Relaxed structures: Mn2PdZn

In Mn2PdZn, every Mn atom was replaced by Ti, Fe or Co. Each began in the structure of Mn2PdZn, and the atoms and the lattice relaxed within its symmetry.

Mn2PdZn (P4/mmm), spin-polarized, unstable to distortion according to a learned potential, relaxed in PBEsol (GPAW):
{"group": "P4/mmm", "cell": {"a": 3.085, "c": 5.757}, "sites": [["Mn", "2g", 0, 0, 0.2427], ["Pd", "1d", 0.5, 0.5, 0.5], ["Zn", "1c", 0.5, 0.5, 0]]}

Ti2PdZn (P4/mmm), relaxed in PBEsol (GPAW):
{"group": "P4/mmm", "cell": {"a": 3.184, "c": 5.961}, "sites": [["Pd", "1d", 0.5, 0.5, 0.5], ["Ti", "2g", 0, 0, 0.2471], ["Zn", "1c", 0.5, 0.5, 0]]}

Ti2PdZn (P4/mmm), held on the lattice of Mn2PdZn, relaxed in PBEsol (GPAW):
{"group": "P4/mmm", "cell": {"a": 3.084, "c": 5.758}, "sites": [["Pd", "1d", 0.5, 0.5, 0.5], ["Ti", "2g", 0, 0, 0.2447], ["Zn", "1c", 0.5, 0.5, 0]]}
